Trigonal Mn3ISn2N from first principles

Mn3ISn2N was derived from Ni3ISn2N (R3m; itself made from Co3Sn2S2 by substitution) by replacing Ni by Mn.

Method
We optimised the atoms and lattice with plane-wave PBEsol in VASP, keeping the symmetry. For comparison we relaxed it with the machine-learned potential SevenNet-l3i5.

Computing times, on virtual CPUs of a shared server
Method | k-points | One run
PBEsol (VASP) | 9×9×9 | 4.4 min on 8 CPUs
SevenNet-l3i5 | n/a | under 1 s on 1 CPU
One run is the wall time to compute the 7-atom cell from scratch, at fixed geometry with those k-points, plus any analysis of its bands, orbitals and charges, which differs between methods.

The density of states is a broadened average over interpolated bands, and can be 20% or more from the value at the Fermi level itself. The formation energy's elemental references include the I2 molecule and antiferromagnetic fcc Mn. Bulk Mn3ISn2N was computed with parallel spins. At its relaxed geometry under PBEsol, one antiparallel start ends about 35 meV per magnetic atom higher, and no other order was tried.

Structure
The crystal is trigonal (R3m). Its primitive cell in fractional coordinates:
a, b, c = 5.386, 5.386, 5.386 Å; α, β, γ = 60.79°, 60.79°, 60.79°
N 0.7235 0.7235 0.7235
Mn 0.5122 0.9696 0.9696
Mn 0.9696 0.5122 0.9696
Mn 0.9696 0.9696 0.5122
Sn 0.5384 0.5384 0.5384
Sn 0.9926 0.9926 0.9926
I 0.294 0.294 0.294

Properties
Formation energy (eV/atom): PBEsol gives 0.048, SevenNet-l3i5 gives 0.036
Spin moment per atom (μB): PBEsol gives 0.72
Volume per atom (Å³): PBEsol gives 16.06, SevenNet-l3i5 gives 18.59
Density of states at E_F (states/eV per atom): PBEsol gives 0.55

It has no band gap in PBEsol, and the states at the Fermi level are mainly Mn d.

Stability
At 0 K, SevenNet-l3i5 finds almost no stiffness against one strain. In PBEsol it is unstable against its elements.